Relaxed structures: Mg3Rh2PdIn3

In Mg3Rh2PdIn3, one Rh atom in 6 was replaced by Co, Cu or Ag. All runs used one cell of 27 atoms, in which the atoms and the lattice relaxed.

Mg3Rh2PdIn3 (P-62m), relaxed in r2SCAN (our DFT code):
{"group": "P-62m", "cell": {"a": 7.592, "c": 3.189}, "sites": [["In", "3g", 0, 0.616, 0.5], ["Mg", "3f", 0, 0.2795, 0], ["Pd", "1b", 0, 0, 0.5], ["Rh", "2c", "1/3", "2/3", 0]]}

Mg3Rh2PdIn3 (P-62m), relaxed in PBEsol (our DFT code):
{"group": "P-62m", "cell": {"a": 7.573, "c": 3.158}, "sites": [["In", "3g", 0, 0.3833, 0.5], ["Mg", "3f", 0, 0.7194, 0], ["Pd", "1b", 0, 0, 0.5], ["Rh", "2c", "1/3", "2/3", 0]]}

Mg3Rh2PdIn3 (P-62m), relaxed in SG4 (VASP):
{"group": "P-62m", "cell": {"a": 7.59, "c": 3.143}, "sites": [["In", "3g", 0, 0.6174, 0.5], ["Mg", "3f", 0, 0.2814, 0], ["Pd", "1b", 0, 0, 0.5], ["Rh", "2c", "1/3", "2/3", 0]]}

Mg3Rh2PdIn3 (P-62m), relaxed in r2SCAN+rVV10 (our DFT code):
{"group": "P-62m", "cell": {"a": 7.572, "c": 3.167}, "sites": [["In", "3g", 0, 0.6166, 0.5], ["Mg", "3f", 0, 0.2802, 0], ["Pd", "1b", 0, 0, 0.5], ["Rh", "2c", "1/3", "2/3", 0]]}

Mg3Rh2PdIn3 (P-62m), relaxed in HSE06 (our DFT code):
{"group": "P-62m", "cell": {"a": 7.585, "c": 3.197}, "sites": [["In", "3g", 0, 0.3854, 0.5], ["Mg", "3f", 0, 0.7207, 0], ["Pd", "1b", 0, 0, 0.5], ["Rh", "2c", "1/3", "2/3", 0]]}

Co substituting for Rh in Mg3Rh2PdIn3 (P-62m), 1 in 6, spin-polarized, relaxed in r2SCAN (our DFT code):
{"group": "P-6", "cell": {"a": 7.552, "c": 9.671}, "sites": [["Co", "1e", "2/3", "1/3", 0], ["In", "3k", 0.0013, 0.3849, 0.5], ["In", "6l", 0.3897, 0.0052, 0.1646], ["Mg", "3j", 0.0053, 0.7259, 0], ["Mg", "6l", 0.0005, 0.7216, 0.3332], ["Pd", "1b", 0, 0, 0.5], ["Pd", "2g", 0, 0, 0.1669], ["Rh", "1c", "1/3", "2/3", 0], ["Rh", "2h", "1/3", "2/3", 0.3318], ["Rh", "2i", "2/3", "1/3", 0.337]]}

Co substituting for Rh in Mg3Rh2PdIn3 (P-62m), 1 in 6, spin-polarized, relaxed in PBEsol (our DFT code):
{"group": "P-6", "cell": {"a": 7.561, "c": 9.446}, "sites": [["Co", "1e", "2/3", "1/3", 0], ["In", "3k", 0.3839, 0.0006, 0.5], ["In", "6l", 0.3865, 0.0042, 0.1641], ["Mg", "3j", 0.0006, 0.7182, 0], ["Mg", "6l", 0.0015, 0.7206, 0.3328], ["Pd", "1b", 0, 0, 0.5], ["Pd", "2g", 0, 0, 0.165], ["Rh", "1c", "1/3", "2/3", 0], ["Rh", "2h", "1/3", "2/3", 0.3318], ["Rh", "2i", "2/3", "1/3", 0.3311]]}

Co substituting for Rh in Mg3Rh2PdIn3 (P-62m), 1 in 6, spin-polarized, relaxed in r2SCAN+rVV10 (our DFT code):
{"group": "P-6", "cell": {"a": 7.544, "c": 9.565}, "sites": [["Co", "1e", "2/3", "1/3", 0], ["In", "3k", 0.0008, 0.384, 0.5], ["In", "6l", 0.3883, 0.0047, 0.1645], ["Mg", "3j", 0.0046, 0.7242, 0], ["Mg", "6l", 0.0007, 0.7208, 0.3332], ["Pd", "1b", 0, 0, 0.5], ["Pd", "2g", 0, 0, 0.1667], ["Rh", "1c", "1/3", "2/3", 0], ["Rh", "2h", "1/3", "2/3", 0.3318], ["Rh", "2i", "2/3", "1/3", 0.3354]]}

Co substituting for Rh in Mg3Rh2PdIn3 (P-62m), 1 in 6, spin-polarized, relaxed in HSE06 (our DFT code):
{"group": "P-6", "cell": {"a": 7.533, "c": 9.775}, "sites": [["Co", "1e", "2/3", "1/3", 0], ["In", "3k", 0.0012, 0.3865, 0.5], ["In", "6l", 0.3908, 0.0037, 0.1653], ["Mg", "3j", 0.0079, 0.7299, 0], ["Mg", "6l", 0.2787, 0.2782, 0.3336], ["Pd", "1b", 0, 0, 0.5], ["Pd", "2g", 0, 0, 0.1681], ["Rh", "1c", "1/3", "2/3", 0], ["Rh", "2h", "1/3", "2/3", 0.3328], ["Rh", "2i", "2/3", "1/3", 0.3381]]}

Cu substituting for Rh in Mg3Rh2PdIn3 (P-62m), 1 in 6, relaxed in r2SCAN (our DFT code):
{"group": "P-6", "cell": {"a": 7.628, "c": 9.497}, "sites": [["Cu", "1e", "2/3", "1/3", 0], ["In", "3k", 0.3845, 0.0033, 0.5], ["In", "6l", 0.0049, 0.3843, 0.1665], ["Mg", "3j", 0.0035, 0.7214, 0], ["Mg", "6l", 0.2805, 0.2794, 0.3334], ["Pd", "1b", 0, 0, 0.5], ["Pd", "2g", 0, 0, 0.1647], ["Rh", "1c", "1/3", "2/3", 0], ["Rh", "2h", "1/3", "2/3", 0.3351], ["Rh", "2i", "2/3", "1/3", 0.3241]]}

Cu substituting for Rh in Mg3Rh2PdIn3 (P-62m), 1 in 6, relaxed in PBEsol (our DFT code):
{"group": "P-6", "cell": {"a": 7.6, "c": 9.428}, "sites": [["Cu", "1e", "2/3", "1/3", 0], ["In", "3k", 0.3839, 0.0033, 0.5], ["In", "6l", 0.0048, 0.3837, 0.1666], ["Mg", "3j", 0.003, 0.7201, 0], ["Mg", "6l", 0.2812, 0.2802, 0.3334], ["Pd", "1b", 0, 0, 0.5], ["Pd", "2g", 0, 0, 0.1646], ["Rh", "1c", "1/3", "2/3", 0], ["Rh", "2h", "1/3", "2/3", 0.3353], ["Rh", "2i", "2/3", "1/3", 0.3249]]}

Cu substituting for Rh in Mg3Rh2PdIn3 (P-62m), 1 in 6, relaxed in r2SCAN+rVV10 (our DFT code):
{"group": "P-6", "cell": {"a": 7.611, "c": 9.419}, "sites": [["Cu", "1e", "2/3", "1/3", 0], ["In", "3k", 0.3842, 0.0037, 0.5], ["In", "6l", 0.0051, 0.3835, 0.1665], ["Mg", "3j", 0.0029, 0.7201, 0], ["Mg", "6l", 0.2812, 0.2802, 0.3334], ["Pd", "1b", 0, 0, 0.5], ["Pd", "2g", 0, 0, 0.1646], ["Rh", "1c", "1/3", "2/3", 0], ["Rh", "2h", "1/3", "2/3", 0.3351], ["Rh", "2i", "2/3", "1/3", 0.3231]]}

Cu substituting for Rh in Mg3Rh2PdIn3 (P-62m), 1 in 6, relaxed in HSE06 (our DFT code):
{"group": "P-6", "cell": {"a": 7.65, "c": 9.465}, "sites": [["Cu", "1e", "2/3", "1/3", 0], ["In", "3k", 0.3853, 0.0034, 0.5], ["In", "6l", 0.0071, 0.3856, 0.1672], ["Mg", "3j", 0.0054, 0.7231, 0], ["Mg", "6l", 0.2817, 0.2797, 0.3334], ["Pd", "1b", 0, 0, 0.5], ["Pd", "2g", 0, 0, 0.1652], ["Rh", "1c", "1/3", "2/3", 0], ["Rh", "2h", "1/3", "2/3", 0.3353], ["Rh", "2i", "2/3", "1/3", 0.3223]]}

Ag substituting for Rh in Mg3Rh2PdIn3 (P-62m), 1 in 6, relaxed in r2SCAN (our DFT code):
{"group": "P-6", "cell": {"a": 7.661, "c": 9.537}, "sites": [["Ag", "1e", "2/3", "1/3", 0], ["In", "3k", 0.3833, 0.003, 0.5], ["In", "6l", 0.0119, 0.3865, 0.1706], ["Mg", "3j", 0.0072, 0.7287, 0], ["Mg", "6l", 0.2832, 0.2794, 0.3345], ["Pd", "1b", 0, 0, 0.5], ["Pd", "2g", 0, 0, 0.1688], ["Rh", "1c", "1/3", "2/3", 0], ["Rh", "2h", "1/3", "2/3", 0.3385], ["Rh", "2i", "2/3", "1/3", 0.3268]]}

Ag substituting for Rh in Mg3Rh2PdIn3 (P-62m), 1 in 6, relaxed in PBEsol (our DFT code):
{"group": "P-6", "cell": {"a": 7.633, "c": 9.461}, "sites": [["Ag", "1e", "2/3", "1/3", 0], ["In", "3k", 0.383, 0.0032, 0.5], ["In", "6l", 0.0114, 0.3857, 0.1703], ["Mg", "3j", 0.0064, 0.7268, 0], ["Mg", "6l", 0.2836, 0.2802, 0.3344], ["Pd", "1b", 0, 0, 0.5], ["Pd", "2g", 0, 0, 0.1684], ["Rh", "1c", "1/3", "2/3", 0], ["Rh", "2h", "1/3", "2/3", 0.3384], ["Rh", "2i", "2/3", "1/3", 0.3271]]}

Ag substituting for Rh in Mg3Rh2PdIn3 (P-62m), 1 in 6, relaxed in SG4 (VASP):
{"group": "P-6", "cell": {"a": 7.656, "c": 9.394}, "sites": [["Ag", "1e", "2/3", "1/3", 0], ["In", "3k", 0.3823, 0.0032, 0.5], ["In", "6l", 0.0113, 0.3847, 0.1702], ["Mg", "3j", 0.0061, 0.7253, 0], ["Mg", "6l", 0.2844, 0.2812, 0.3343], ["Pd", "1b", 0, 0, 0.5], ["Pd", "2g", 0, 0, 0.1681], ["Rh", "1c", "1/3", "2/3", 0], ["Rh", "2h", "1/3", "2/3", 0.338], ["Rh", "2i", "2/3", "1/3", 0.3264]]}

Ag substituting for Rh in Mg3Rh2PdIn3 (P-62m), 1 in 6, relaxed in r2SCAN+rVV10 (our DFT code):
{"group": "P-6", "cell": {"a": 7.642, "c": 9.463}, "sites": [["Ag", "1e", "2/3", "1/3", 0], ["In", "3k", 0.383, 0.0032, 0.5], ["In", "6l", 0.0116, 0.3856, 0.1703], ["Mg", "3j", 0.0066, 0.7273, 0], ["Mg", "6l", 0.2836, 0.2801, 0.3344], ["Pd", "1b", 0, 0, 0.5], ["Pd", "2g", 0, 0, 0.1685], ["Rh", "1c", "1/3", "2/3", 0], ["Rh", "2h", "1/3", "2/3", 0.3381], ["Rh", "2i", "2/3", "1/3", 0.3264]]}

Ag substituting for Rh in Mg3Rh2PdIn3 (P-62m), 1 in 6, relaxed in HSE06 (our DFT code):
{"group": "P-6", "cell": {"a": 7.68, "c": 9.505}, "sites": [["Ag", "1e", "2/3", "1/3", 0], ["In", "3k", 0.3843, 0.0027, 0.5], ["In", "6l", 0.0132, 0.3875, 0.1708], ["Mg", "3j", 0.0085, 0.7295, 0], ["Mg", "6l", 0.284, 0.2795, 0.3343], ["Pd", "1b", 0, 0, 0.5], ["Pd", "2g", 0, 0, 0.1687], ["Rh", "1c", "1/3", "2/3", 0], ["Rh", "2h", "1/3", "2/3", 0.3377], ["Rh", "2i", "2/3", "1/3", 0.3258]]}
